Relaxed structures: SrCu3

Films of SrCu3 were cut with (10-10) or (11-20) faces. Each has the bulk's composition, and bare surfaces. The in-plane lattice was held at the bulk's, and all atoms relaxed.

SrCu3 (P63/mmc), relaxed in PBEsol:
{"group": "P6_3/mmc", "cell": {"a": 4.153, "c": 10.292}, "sites": [["Cu", "2a", 0, 0, 0], ["Cu", "4f", "1/3", "2/3", 0.536], ["Sr", "2c", "1/3", "2/3", 0.25]]}

The (10-10) surface of SrCu3 (P63/mmc), 10.8 Å film, relaxed in r2SCAN:
24
Lattice="4.1728 0 0 0 10.4666 0 0 0 22.591" pbc="T T F"
Sr 0 2.617 6.586
Cu 0 5.588 6.595
Cu 0 10.112 6.595
Cu 2.086 0.189 7.651
Cu 2.086 5.045 7.651
Sr 0 7.85 8.689
Cu 0 0.407 8.889
Cu 0 4.827 8.889
Cu 2.086 5.581 10.065
Cu 2.086 10.119 10.065
Sr 2.086 2.617 10.187
Cu 0 0 11.295
Cu 0 5.233 11.295
Sr 2.086 7.85 12.404
Cu 2.086 0.347 12.526
Cu 2.086 4.886 12.526
Cu 0 5.64 13.701
Cu 0 10.06 13.701
Sr 0 2.617 13.902
Cu 2.086 5.422 14.94
Cu 2.086 10.278 14.94
Cu 0 0.355 15.996
Cu 0 4.878 15.996
Sr 0 7.85 16.005

The (10-10) surface of SrCu3 (P63/mmc), 10.8 Å film, relaxed in PBEsol:
24
Lattice="4.153 0 0 0 10.2923 0 0 0 22.591" pbc="T T F"
Sr 0 2.573 6.618
Cu 0 5.529 6.612
Cu 0 9.909 6.612
Cu 2.077 0.182 7.661
Cu 2.077 4.964 7.661
Sr 0 7.719 8.731
Cu 0 0.417 8.896
Cu 0 4.729 8.896
Cu 2.077 5.5 10.069
Cu 2.077 9.939 10.069
Sr 2.077 2.573 10.184
Cu 0 0 11.295
Cu 0 5.146 11.295
Sr 2.077 7.719 12.407
Cu 2.077 0.354 12.522
Cu 2.077 4.793 12.522
Cu 0 5.563 13.694
Cu 0 9.875 13.694
Sr 0 2.573 13.86
Cu 2.077 5.329 14.93
Cu 2.077 10.11 14.93
Cu 0 0.383 15.979
Cu 0 4.763 15.979
Sr 0 7.719 15.973

The (11-20) surface of SrCu3 (P63/mmc), 10.4 Å film, relaxed in r2SCAN:
40
Lattice="10.4666 0 0 0 7.2276 0 0 0 21.306" pbc="T T F"
Sr 7.85 1.266 6.291
Sr 2.617 5.961 6.291
Cu 0.346 1.19 6.573
Cu 4.887 1.19 6.573
Cu 0 3.614 6.566
Cu 5.233 3.614 6.566
Cu 5.58 6.037 6.573
Cu 10.12 6.037 6.573
Sr 2.617 2.413 8.466
Sr 7.85 4.815 8.466
Cu 0 0 8.609
Cu 5.233 0 8.609
Cu 5.646 2.404 8.587
Cu 10.053 2.404 8.587
Cu 0.413 4.824 8.587
Cu 4.82 4.824 8.587
Cu 0.378 1.223 10.653
Cu 4.855 1.223 10.653
Sr 7.85 1.178 10.653
Cu 0 3.614 10.653
Cu 5.233 3.614 10.653
Sr 2.617 6.049 10.653
Cu 5.612 6.005 10.653
Cu 10.088 6.005 10.653
Cu 0 0 12.697
Cu 5.233 0 12.697
Cu 5.646 2.404 12.719
Cu 10.053 2.404 12.719
Cu 0.413 4.824 12.719
Cu 4.82 4.824 12.719
Sr 2.617 2.413 12.84
Sr 7.85 4.815 12.84
Cu 0.346 1.19 14.733
Cu 4.887 1.19 14.733
Cu 0 3.614 14.74
Cu 5.233 3.614 14.74
Cu 5.58 6.037 14.733
Cu 10.12 6.037 14.733
Sr 7.85 1.266 15.015
Sr 2.617 5.961 15.015

The (11-20) surface of SrCu3 (P63/mmc), 10.4 Å film, relaxed in PBEsol:
40
Lattice="10.2923 0 0 0 7.1932 0 0 0 21.306" pbc="T T F"
Sr 7.719 1.267 6.357
Sr 2.573 5.927 6.357
Cu 0.37 1.185 6.579
Cu 4.776 1.185 6.579
Cu 0 3.597 6.574
Cu 5.146 3.597 6.574
Cu 5.517 6.008 6.579
Cu 9.922 6.008 6.579
Sr 2.573 2.398 8.489
Sr 7.719 4.795 8.489
Cu 0 0 8.611
Cu 5.146 0 8.611
Cu 5.564 2.393 8.592
Cu 9.874 2.393 8.592
Cu 0.418 4.8 8.592
Cu 4.728 4.8 8.592
Cu 0.387 1.213 10.653
Cu 4.759 1.213 10.653
Sr 7.719 1.178 10.653
Cu 0 3.597 10.653
Cu 5.146 3.597 10.653
Sr 2.573 6.015 10.653
Cu 5.533 5.98 10.653
Cu 9.905 5.98 10.653
Cu 0 0 12.695
Cu 5.146 0 12.695
Cu 5.564 2.393 12.714
Cu 9.874 2.393 12.714
Cu 0.418 4.8 12.714
Cu 4.728 4.8 12.714
Sr 2.573 2.398 12.817
Sr 7.719 4.795 12.817
Cu 0.37 1.185 14.727
Cu 4.776 1.185 14.727
Cu 0 3.597 14.732
Cu 5.146 3.597 14.732
Cu 5.517 6.008 14.727
Cu 9.922 6.008 14.727
Sr 7.719 1.267 14.949
Sr 2.573 5.927 14.949
